Relaxed structures from a DFT study of Sb on B's site in BP (F-43m)

They can include metastable forms, forms that only their symmetry keeps from distorting, and reference structures, such as a clean host or a free molecule. Many lattices were held, and may come from another functional.

A supercell with the defect (31 B, 32 P and 1 Sb atoms, charge +2), relaxed in r2SCAN:
64
Lattice="0 9.0641 0 -9.0641 0 0 0 0 9.0641" pbc="T T T"
B -4.532 0 0
Sb 0 0 0
B -2.32 2.32 0.009
B -4.532 4.532 0
B 0 4.532 0
B -6.744 6.744 0.009
P -3.411 1.132 1.133
P -5.636 3.428 1.136
P -1.132 3.411 1.133
P -3.428 5.636 1.136
P -7.932 5.653 1.133
P -5.653 7.932 1.133
P -7.719 1.346 1.346
P -1.346 7.718 1.346
B -2.32 0.009 2.32
B -4.527 2.27 2.271
B -0.009 2.32 2.32
B -6.794 4.537 2.271
B -2.27 4.527 2.271
B -9.055 6.744 2.32
B -4.537 6.794 2.271
B -6.744 9.055 2.32
P -5.636 1.136 3.429
P -1.132 1.132 3.411
P -7.928 3.428 3.429
P -3.4 3.4 3.4
P -1.136 5.636 3.429
P -5.664 5.664 3.4
P -7.932 7.932 3.411
P -3.428 7.928 3.429
B -4.532 0 4.532
B 0 0 4.532
B -6.794 2.27 4.537
B -2.27 2.27 4.528
B -4.532 4.532 4.532
B 0 4.532 4.532
B -6.794 6.794 4.528
B -2.27 6.794 4.537
P -3.428 1.136 5.636
P -1.136 3.428 5.636
P -7.928 5.636 5.636
P -5.636 7.928 5.636
P -7.932 1.132 5.653
P -5.664 3.4 5.664
P -3.4 5.664 5.665
P -1.132 7.932 5.653
B -6.744 0.009 6.745
B -9.055 2.32 6.745
B -0.009 6.744 6.745
B -2.32 9.055 6.745
B -4.537 2.27 6.794
B -6.794 4.527 6.794
B -2.27 4.537 6.794
B -4.527 6.794 6.794
P -1.346 1.346 7.719
P -7.718 7.718 7.719
P -5.653 1.132 7.932
P -7.932 3.411 7.932
P -3.428 3.428 7.928
P -5.636 5.636 7.928
P -1.132 5.653 7.932
P -3.411 7.932 7.932
B -6.744 2.32 9.056
B -2.32 6.744 9.056

A supercell with the defect (107 B, 108 P and 1 Sb atoms, charge +2), relaxed in r2SCAN:
216
Lattice="0 13.5962 0 -13.5962 0 0 0 0 13.5962" pbc="T T T"
B -9.05 0 -0.001
B -4.546 0 0
B -6.797 2.27 -0.001
B -2.328 2.328 0.007
B 0.001 4.546 -0.001
B -4.555 4.556 0.003
B -11.326 6.798 -0.001
B -6.798 6.798 -0.001
B -2.269 6.798 -0.001
B -9.04 9.041 0.003
B 0 9.05 0
B -11.267 11.268 0.007
B -6.798 11.326 -0.001
Sb -0.003 13.592 0.003
P -7.924 1.136 1.136
P -3.42 1.132 1.133
P -10.152 3.444 1.139
P -5.67 3.404 1.134
P -1.133 3.42 1.133
P -12.46 5.672 1.136
P -7.921 5.675 1.135
P -3.404 5.67 1.135
P -10.191 7.925 1.134
P -5.675 7.92 1.136
P -1.136 7.923 1.136
P -12.463 10.175 1.133
P -7.926 10.191 1.135
P -3.445 10.15 1.14
P -10.175 12.463 1.133
P -5.672 12.459 1.136
P -12.244 1.352 1.348
P -1.356 12.24 1.356
B -6.798 0 2.269
B -2.329 0.007 2.329
B -9.049 2.272 2.271
B -4.538 2.272 2.271
B -0.007 2.328 2.328
B -11.324 4.547 2.271
B -6.796 4.536 2.269
B -2.271 4.538 2.271
B -9.06 6.799 2.269
B -4.536 6.796 2.269
B 0.001 6.798 2.269
B -2.272 9.048 2.272
B -11.324 9.058 2.271
B -6.799 9.06 2.269
B -13.589 11.266 2.329
B -9.057 11.324 2.271
B -4.547 11.323 2.272
B -11.267 13.589 2.328
P -10.152 1.139 3.444
P -5.671 1.134 3.404
P -1.133 1.132 3.42
P -12.457 3.444 3.444
P -7.924 3.405 3.406
P -3.401 3.401 3.401
P -10.19 5.672 3.406
P -5.666 5.665 3.402
P -1.135 5.67 3.404
P -12.462 7.925 3.404
P -7.931 7.93 3.402
P -3.406 7.923 3.406
P -10.195 10.194 3.401
P -5.673 10.189 3.406
P -1.14 10.15 3.445
P -12.463 12.463 3.42
P -7.926 12.461 3.404
P -3.445 12.455 3.445
B 0 0 4.546
B -11.324 2.272 4.546
B -6.797 2.27 4.535
B -2.271 2.272 4.538
B -9.061 4.535 4.534
B -4.533 4.533 4.533
B -11.326 6.799 4.536
B -6.798 6.798 4.533
B -2.269 6.796 4.536
B -9.062 9.062 4.533
B -4.535 9.061 4.535
B -11.324 11.324 4.538
B -6.799 11.326 4.536
B -2.272 11.323 4.547
B -4.556 0.004 4.556
B -0.003 4.556 4.555
B -13.592 9.04 4.556
B -9.04 13.592 4.555
P -12.46 1.136 5.672
P -7.921 1.135 5.675
P -3.404 1.134 5.671
P -10.19 3.405 5.672
P -5.665 3.402 5.665
P -1.134 3.404 5.67
P -12.461 5.675 5.675
P -7.929 5.666 5.666
P -3.402 5.665 5.666
P -10.194 7.93 5.665
P -5.667 7.929 5.667
P -1.136 7.92 5.675
P -12.462 10.191 5.671
P -7.931 10.193 5.666
P -3.406 10.189 5.673
P -10.191 12.461 5.67
P -5.675 12.46 5.675
P -1.136 12.459 5.672
B -11.326 0 6.797
B -6.798 0 6.798
B -2.269 0 6.798
B -9.059 2.27 6.798
B -4.536 2.27 6.796
B 0.001 2.27 6.797
B -11.326 4.537 6.798
B -6.797 4.534 6.797
B -2.269 4.536 6.796
B -9.062 6.798 6.797
B -4.533 6.798 6.798
B 0.001 6.798 6.798
B -11.326 9.06 6.796
B -6.798 9.062 6.798
B -2.269 9.06 6.799
B -9.06 11.327 6.796
B -4.536 11.326 6.799
B 0.001 11.326 6.798
P -10.191 1.134 7.925
P -5.675 1.135 7.921
P -1.136 1.136 7.924
P -12.461 3.405 7.925
P -7.93 3.402 7.93
P -3.406 3.405 7.924
P -10.194 5.665 7.93
P -5.666 5.666 7.929
P -1.135 5.675 7.921
P -12.461 7.921 7.921
P -7.929 7.929 7.929
P -3.402 7.93 7.931
P -10.19 10.19 7.924
P -5.666 10.193 7.931
P -1.135 10.191 7.926
P -12.46 12.46 7.924
P -7.921 12.46 7.921
P -3.405 12.461 7.926
B -9.04 0.005 9.04
B 0.001 0 9.05
B -2.271 2.272 9.049
B -13.591 4.556 9.04
B -0.003 9.041 9.04
B -11.324 11.324 9.049
B -4.555 13.592 9.04
B -11.323 2.273 9.056
B -6.798 2.27 9.059
B -9.061 4.534 9.061
B -4.534 4.535 9.061
B -11.326 6.798 9.059
B -6.797 6.798 9.062
B -2.269 6.799 9.06
B -9.061 9.062 9.061
B -4.533 9.062 9.062
B -6.796 11.327 9.059
B -2.271 11.324 9.057
P -12.462 1.134 10.174
P -7.925 1.134 10.191
P -3.444 1.139 10.152
P -10.194 3.402 10.194
P -5.672 3.405 10.19
P -1.139 3.444 10.152
P -12.461 5.671 10.191
P -7.93 5.665 10.194
P -3.406 5.672 10.19
P -10.19 7.924 10.19
P -5.665 7.93 10.194
P -1.134 7.925 10.191
P -12.457 10.152 10.152
P -7.924 10.19 10.19
P -3.401 10.194 10.195
P -10.152 12.457 10.152
P -5.67 12.461 10.191
P -1.133 12.463 10.175
B -11.267 0.01 11.267
B -6.797 0 11.326
B -13.585 2.329 11.267
B -9.056 2.273 11.323
B -4.546 2.272 11.324
B -11.323 4.54 11.323
B -6.798 4.537 11.326
B -2.271 4.547 11.324
B -9.059 6.798 11.326
B -4.536 6.799 11.326
B 0.001 6.798 11.326
B -11.324 9.05 11.324
B -6.796 9.06 11.326
B -2.271 9.058 11.324
B -9.049 11.324 11.324
B -4.538 11.324 11.324
B -0.007 11.268 11.267
B -2.328 13.589 11.267
P -1.348 1.352 12.244
P -12.244 12.247 12.244
P -10.174 1.134 12.462
P -5.672 1.136 12.46
P -12.462 3.422 12.462
P -7.925 3.405 12.461
P -3.444 3.444 12.457
P -10.191 5.671 12.461
P -5.675 5.675 12.461
P -1.136 5.672 12.46
P -12.46 7.924 12.46
P -7.921 7.921 12.461
P -3.404 7.925 12.462
P -10.152 10.152 12.457
P -5.671 10.191 12.462
P -1.133 10.175 12.463
P -7.924 12.46 12.46
P -3.42 12.463 12.463
B -11.267 2.329 13.585
B -9.04 4.556 13.591
B -4.556 9.04 13.592
B -2.329 11.266 13.589

A supercell with the defect (31 B, 32 P and 1 Sb atoms, charge +2), relaxed in HSE06 with r2SCAN's correction to the forces for the k-mesh:
64
Lattice="0 9.0329 0 -9.0329 0 0 0 0 9.0329" pbc="T T T"
B -2.309 2.312 0.007
B -6.718 6.722 0.007
P -3.399 1.126 1.128
P -5.617 3.414 1.132
P -1.128 3.397 1.128
P -7.904 5.631 1.128
P -3.416 5.615 1.132
P -5.634 7.902 1.128
P -7.692 1.338 1.341
P -1.34 7.69 1.34
B -2.308 0.011 2.308
B -4.51 2.263 2.26
B -0.007 2.312 2.309
B -6.768 4.521 2.26
B -2.259 4.513 2.259
B -9.02 6.722 2.308
B -4.518 6.771 2.259
B -6.718 9.023 2.309
P -5.617 1.13 3.416
P -1.128 1.126 3.399
P -7.901 3.414 3.416
P -3.388 3.386 3.388
P -5.644 5.642 3.388
P -1.132 5.615 3.416
P -7.904 7.902 3.399
P -3.416 7.899 3.416
B -9.03 0 4.514
B -4.514 0 4.514
B -6.768 2.262 4.518
B -2.26 2.263 4.51
B -9.03 4.517 4.514
B -4.514 4.517 4.514
B -6.768 6.771 4.51
B -2.259 6.771 4.518
P -7.905 1.126 5.634
P -3.416 1.13 5.617
P -5.645 3.386 5.645
P -1.132 3.414 5.617
P -7.901 5.614 5.617
P -3.388 5.642 5.644
P -5.617 7.898 5.617
P -1.128 7.902 5.634
B -6.719 0.01 6.719
B -9.021 2.312 6.719
B -0.007 6.722 6.718
B -2.309 9.024 6.718
B -4.518 2.262 6.768
B -6.768 4.512 6.768
B -2.26 4.521 6.768
B -4.51 6.771 6.768
P -1.342 1.338 7.692
P -7.693 7.689 7.693
P -5.634 1.126 7.905
P -7.905 3.397 7.905
P -3.416 3.414 7.901
P -5.617 5.614 7.9
P -1.128 5.631 7.904
P -3.399 7.902 7.904
Sb -9.03 0.001 9.03
B -4.514 0 9.03
B -6.719 2.312 9.021
B -9.03 4.517 9.03
B -4.514 4.517 9.03
B -2.309 6.722 9.02

A supercell with the defect (31 B, 32 P and 1 Sb atoms, charge +2), relaxed in PBEsol with r2SCAN's correction to the forces for the k-mesh:
64
Lattice="0 9.0421 0 -9.0421 0 0 0 0 9.0421" pbc="T T T"
B -2.312 2.315 0.008
B -6.725 6.728 0.008
P -3.402 1.127 1.129
P -5.622 3.418 1.134
P -1.129 3.4 1.129
P -7.913 5.637 1.129
P -3.421 5.619 1.134
P -5.64 7.91 1.129
P -7.691 1.349 1.349
P -1.352 7.688 1.352
B -2.312 0.011 2.312
B -4.514 2.264 2.262
B -0.008 2.315 2.312
B -6.775 4.526 2.262
B -2.262 4.517 2.262
B -9.028 6.728 2.312
B -4.523 6.778 2.262
B -6.725 9.032 2.312
P -5.622 1.131 3.42
P -1.129 1.127 3.402
P -7.908 3.418 3.42
P -3.392 3.389 3.392
P -5.65 5.648 3.392
P -1.134 5.619 3.421
P -7.913 7.911 3.402
P -3.421 7.906 3.421
B -9.039 0.001 4.518
B -4.518 0 4.518
B -6.775 2.265 4.522
B -2.262 2.264 4.514
B -9.039 4.521 4.518
B -4.518 4.521 4.518
B -6.775 6.778 4.514
B -2.262 6.778 4.523
P -7.912 1.128 5.639
P -3.42 1.131 5.622
P -1.134 3.418 5.622
P -7.908 5.62 5.622
P -5.622 7.906 5.622
P -1.129 7.91 5.64
P -5.65 3.39 5.65
P -3.392 5.648 5.65
B -6.725 0.012 6.725
B -9.027 2.315 6.725
B -0.008 6.728 6.725
B -2.312 9.032 6.725
B -4.522 2.265 6.775
B -6.775 4.518 6.775
B -2.262 4.526 6.775
B -4.514 6.778 6.775
P -1.349 1.349 7.691
P -7.691 7.691 7.691
P -5.639 1.128 7.912
P -7.912 3.4 7.912
P -3.42 3.418 7.908
P -5.622 5.62 7.908
P -1.129 5.637 7.913
P -3.402 7.911 7.913
B -4.518 0.001 9.039
B -6.725 2.315 9.027
B -9.039 4.521 9.039
B -4.518 4.521 9.039
B -2.312 6.728 9.028
Sb 0.001 9.041 9.041
